Relaxed structures: CrPt2Ni

In CrPt2Ni, a fraction x of the Ni atoms was replaced by Pd. Every composition used one cell of 8 atoms with 2 of these sites, and the atoms and the lattice relaxed.

CrPt2Ni (P4/mmm), spin-polarized, relaxed in HSE03:
{"group": "P4/mmm", "cell": {"a": 3.885, "c": 3.724}, "sites": [["Cr", "1a", 0, 0, 0], ["Ni", "1c", 0.5, 0.5, 0], ["Pt", "2e", 0, 0.5, 0.5]]}

Cr2Pt4NiPd (I4/mmm), spin-polarized, relaxed in PBEsol:
{"group": "I4/mmm", "cell": {"a": 5.413, "c": 7.532}, "sites": [["Cr", "4c", 0, 0.5, 0], ["Ni", "2b", 0, 0, 0.5], ["Pd", "2a", 0, 0, 0], ["Pt", "8f", 0.25, 0.25, 0.25]]}

Cr2Pt4NiPd (I4/mmm), spin-polarized, relaxed in r2SCAN+rVV10:
{"group": "I4/mmm", "cell": {"a": 5.457, "c": 7.555}, "sites": [["Cr", "4c", 0, 0.5, 0], ["Ni", "2b", 0, 0, 0.5], ["Pd", "2a", 0, 0, 0], ["Pt", "8f", 0.25, 0.25, 0.25]]}

Cr2Pt4NiPd (I4/mmm), spin-polarized, relaxed in HSE06:
{"group": "I4/mmm", "cell": {"a": 5.511, "c": 7.613}, "sites": [["Cr", "4c", 0, 0.5, 0], ["Ni", "2b", 0, 0, 0.5], ["Pd", "2a", 0, 0, 0], ["Pt", "8f", 0.25, 0.25, 0.25]]}

Cr2Pt4NiPd (I4/mmm), spin-polarized, relaxed in HSE03:
{"group": "I4/mmm", "cell": {"a": 5.516, "c": 7.617}, "sites": [["Cr", "4c", 0, 0.5, 0], ["Ni", "2b", 0, 0, 0.5], ["Pd", "2a", 0, 0, 0], ["Pt", "8f", 0.25, 0.25, 0.25]]}

CrPt2Pd (P4/mmm), spin-polarized, relaxed in HSE03:
{"group": "P4/mmm", "cell": {"a": 3.918, "c": 3.878}, "sites": [["Cr", "1a", 0, 0, 0], ["Pd", "1c", 0.5, 0.5, 0], ["Pt", "2e", 0, 0.5, 0.5]]}
